Computed properties of Nb3Rh7 (C2/m)

The starting structure is a calculated one from the Alexandria database (agm003291264).

How was it computed?
r2SCAN: meta-GGA DFT (our DFT code), gave the structure
HSE06: hybrid DFT (our DFT code), at the r2SCAN geometry
PBEsol: plane-wave DFT (our DFT code), relaxed for itself
SevenNet-0: machine-learned potential, relaxed for itself

Computing times, on virtual CPUs of a shared AMD EPYC server
Method | k-points | One run
r2SCAN (our DFT code) | 8×6×8 | 84 s on 1 CPU
r2SCAN (VASP) | 8×6×8 | not given
PBEsol (our DFT code) | 8×6×8 | 73 s on 1 CPU
OFR2 (VASP) | 8×6×8 | not given
r2SCAN+D3(BJ)-ATM (our DFT code) | 8×6×8 | 59 s on 1 CPU
HSE12s (our DFT code) | 8×6×8 | 2.2 min on 12 CPUs
HSE06 (our DFT code) | 8×6×8 | 75 s on 12 CPUs
SevenNet-0 | n/a | under 1 s on 1 CPU
One run is the wall time to compute the 10-atom cell from scratch, at fixed geometry with those k-points, plus any analysis of its bands, orbitals and charges, which differs between methods.

HSE06 tends to make a metal's bands too wide and its moments too large, so a GGA is often nearer to measurement. The density of states is a broadened average over interpolated bands, and can be 20% or more from the value at the Fermi level itself. The k-mesh alone can make changes of about 3% in the density of states, so its trend here is hardly resolved.

Where are the atoms?
data_Nb3Rh7
_symmetry_space_group_name_H-M 'C2/m'
_symmetry_Int_Tables_number 12
_cell_length_a 14.193
_cell_length_b 3.894
_cell_length_c 5.491
_cell_angle_alpha 90
_cell_angle_beta 103.06
_cell_angle_gamma 90
loop_
_atom_site_label
_atom_site_fract_x
_atom_site_fract_y
_atom_site_fract_z
Nb1 0 0 0
Nb2 0.1911 0 0.6237
Rh1 0 0 0.5
Rh2 0.2026 0 0.119
Rh3 0.6015 0 0.3117
Rh4 0.4017 0 0.1939

What is known of its stability?
At 0 K, PBEsol finds no imaginary vibration at the zone centre.

What does the calculation predict?
Property | r2SCAN | HSE06 | PBEsol | SevenNet-0
Formation energy (eV/atom) | −0.540 | n/a | −0.508 | −0.500
Volume per atom (Å³) | 14.78 | n/a | 14.53 | 15.28
Bulk modulus (GPa) | n/a | n/a | 269 | 231
Density of states at E_F (states/eV per atom) | 0.68 | 0.55 | 0.70 | n/a
Shear modulus (GPa) | n/a | n/a | 131 | 42
Debye temperature from elasticity (K) | n/a | n/a | 462 | 268
Highest phonon at Γ (cm⁻¹) | n/a | n/a | 240 | 177

It has no band gap in r2SCAN, and the states at the Fermi level are mainly Rh d. It has none in HSE12s or HSE06 either.